Sr2Li2STeF2 (P4mm)

This crystal was modelled from Ba2Cu2STeF2 (P4mm) by replacing Cu by Li, then replacing Ba by Sr.

How was it computed?
Structure relaxed by r2SCAN+rVV10 in the program VASP. Also run on that structure: the hybrid HSE06 (VASP) and GLLB-SC (GPAW). Relaxed separately: rev-vdW-DF2 (VASP).

Computing times, on virtual CPUs of a shared Intel Xeon server
Method | k-points | One run
r2SCAN+rVV10 (VASP) | 6×6×3 | not given
rev-vdW-DF2 (VASP) | 6×6×3 | not given
GLLB-SC (GPAW) | 6×6×3 | 84 s on 2 CPUs
B3LYP (VASP) | 4×4×2 | not given
HSE06 (VASP) | 4×4×2 | not given
HSE06+BSE (VASP) | 7×7×3 | not given
One run is the wall time to compute the 8-atom cell from scratch, at fixed geometry with those k-points, plus any analysis of its bands, orbitals and charges, which differs between methods. The time of a method with +BSE in its name includes its semilocal bands and screening, but not the run whose gap it borrows.

Spin-orbit coupling is left out of the properties listed below, though the crystal holds Te. The formation energy's elemental references include the S8 molecule. Optical values are for the mean permittivity over polarisations, from direct transitions, broadened by 0.1 eV or more, and lack excitons, local fields and phonons. They have a k-mesh of their own (14×14×8), which can leave them a few per cent off. For HSE06 they come from the transitions of r2SCAN+rVV10, all moved by the difference between the direct gaps, which can jump by a few tenths of an eV where that gap changes its k-point or its bands. The onset of absorption is not the band gap. In tests on known crystals, it was typically 23% too low in PBEsol and 8% too low in r2SCAN, but 9% too high with the hybrid HSE06. In tests on transparent crystals, the index at 589 nm was typically 11% too high in PBEsol and 6% too high in r2SCAN, and 3 or 4% off with the hybrid HSE06.

Where are the atoms?
The crystal is tetragonal (P4mm). Its primitive cell in extended XYZ format, in Å:
8
Lattice="4.1355 0 0 0 4.1355 0 0 0 9.1368" pbc="T T T"
F 2.068 0 1.559
F 0 2.068 1.559
S 2.068 2.068 7.818
Li 2.068 0 6.423
Li 0 2.068 6.423
Te 0 0 4.67
Sr 0 0 0.193
Sr 2.068 2.068 2.933

Sr has 4 F at 2.48 Å.

What does the calculation predict?
Property | Method and value
Band gap (eV) | r2SCAN+rVV10 gives 2.81, HSE06 gives 3.16, rev-vdW-DF2 gives 2.32, GLLB-SC gives 4.40
Formation energy (eV/atom) | r2SCAN+rVV10 gives −2.696, rev-vdW-DF2 gives −2.514
Volume per atom (Å³) | r2SCAN+rVV10 gives 19.53, rev-vdW-DF2 gives 19.65
Onset of strong absorption (10 per μm), in eV | r2SCAN+rVV10 gives 4.28, HSE06 gives 4.62, rev-vdW-DF2 gives 3.69
Reflectance at 589 nm (%) | r2SCAN+rVV10 gives 13.5, HSE06 gives 12.6, rev-vdW-DF2 gives 15.7
Refractive index at 589 nm | r2SCAN+rVV10 gives 2.16, HSE06 gives 2.10, rev-vdW-DF2 gives 2.32

In r2SCAN+rVV10 the gap is indirect; the valence edge is mainly Te p. Excitons were added by the Bethe-Salpeter equation (HSE06+BSE, in VASP), on r2SCAN bands moved rigidly to the gap of HSE06. The equation's k-mesh and limited bands can put its refractive index 5% off, or 10% near the absorption edge. HSE06's gap is often 1 to 3 eV too narrow in a wide-gap crystal, and about 1 eV in a thin film, which puts the excitons too low by as much, and an index up to 15% too high. In HSE06+BSE, the mean refractive index at 589 nm is 2.26.